LiSbSe2 (P21/m)

This crystal was derived from LiSbS2 (P-1; itself made from LiAsSe2 by substitution) by replacing S by Se.

We optimised the atoms and lattice with plane-wave PBE in our DFT code, keeping the symmetry. We then ran the hybrid HSE06 (VASP) on the result. For comparison we relaxed it with r2SCAN (our DFT code).

Computing times, on virtual CPUs of a shared Intel Xeon (Granite Rapids) server
Method | k-points | One run
PBE (our DFT code) | 4×4×4 | 64 s on 1 CPU
r2SCAN (our DFT code) | 4×4×4 | 53 s on 1 CPU
HSE06 (VASP) | 3×3×2 | not given
One run is the wall time to compute the 8-atom cell from scratch, at fixed geometry with those k-points, plus any analysis of its bands, orbitals and charges, which differs between methods.

The crystal is monoclinic (P21/m). Its primitive cell in POSCAR format:
LiSbSe2
1.0
5.8091 0.0025 0.1102
0.0014 5.7446 -0.2017
0.1255 0.2084 5.9356
Li Se Sb
2 4 2
Direct
0.2535 0.75 0.9998
0.7465 0.25 0.0002
0.2372 0.75 0.4992
0.7628 0.25 0.5008
0.7474 0.75 0.0039
0.2526 0.25 0.9961
0.7768 0.75 0.5772
0.2232 0.25 0.4228

Li has 6 Se at 2.87 to 2.98 Å; Sb has 6 Se at 2.53 to 3.42 Å.

Property | Method and value
Band gap (eV) | HSE06 gives 0.21
Formation energy (eV/atom) | PBE gives −0.616, r2SCAN gives −0.701
Volume per atom (Å³) | PBE gives 24.78, r2SCAN gives 24.70
Bulk modulus (GPa) | PBE gives 24

At 0 K, PBE finds it unstable, with imaginary vibration at the zone centre (down to 42i cm⁻¹). The machine-learned potential PET-OMat-S relaxes the crystal into a higher symmetry, or very nearly so.